Relaxed structures: Ti3InN

In Ti3InN, a fraction x of the N atoms was replaced by C. Every composition used one cell of 10 atoms with 2 of these sites, and the atoms and the lattice relaxed.

Ti6In2CN (Fm-3m), relaxed in N12 (VASP):
{"group": "Fm-3m", "cell": {"a": 8.332}, "sites": [["C", "4b", 0, 0, 0.5], ["In", "8c", 0.25, 0.25, 0.25], ["N", "4a", 0, 0, 0], ["Ti", "24e", 0, 0, 0.2496]]}

Ti6In2CN (Fm-3m), relaxed in LDA (GPAW):
{"group": "Fm-3m", "cell": {"a": 8.273}, "sites": [["C", "4b", 0, 0, 0.5], ["In", "8c", 0.25, 0.25, 0.25], ["N", "4a", 0, 0, 0], ["Ti", "24e", 0, 0, 0.2488]]}

Ti6In2CN (Fm-3m), relaxed in r2SCAN (VASP):
{"group": "Fm-3m", "cell": {"a": 8.422}, "sites": [["C", "4b", 0, 0, 0.5], ["In", "8c", 0.25, 0.25, 0.25], ["N", "4a", 0, 0, 0], ["Ti", "24e", 0, 0, 0.249]]}

Ti3InC (Pm-3m), relaxed in N12 (VASP):
{"group": "Pm-3m", "cell": {"a": 4.188}, "sites": [["C", "1b", 0.5, 0.5, 0.5], ["In", "1a", 0, 0, 0], ["Ti", "3c", 0, 0.5, 0.5]]}
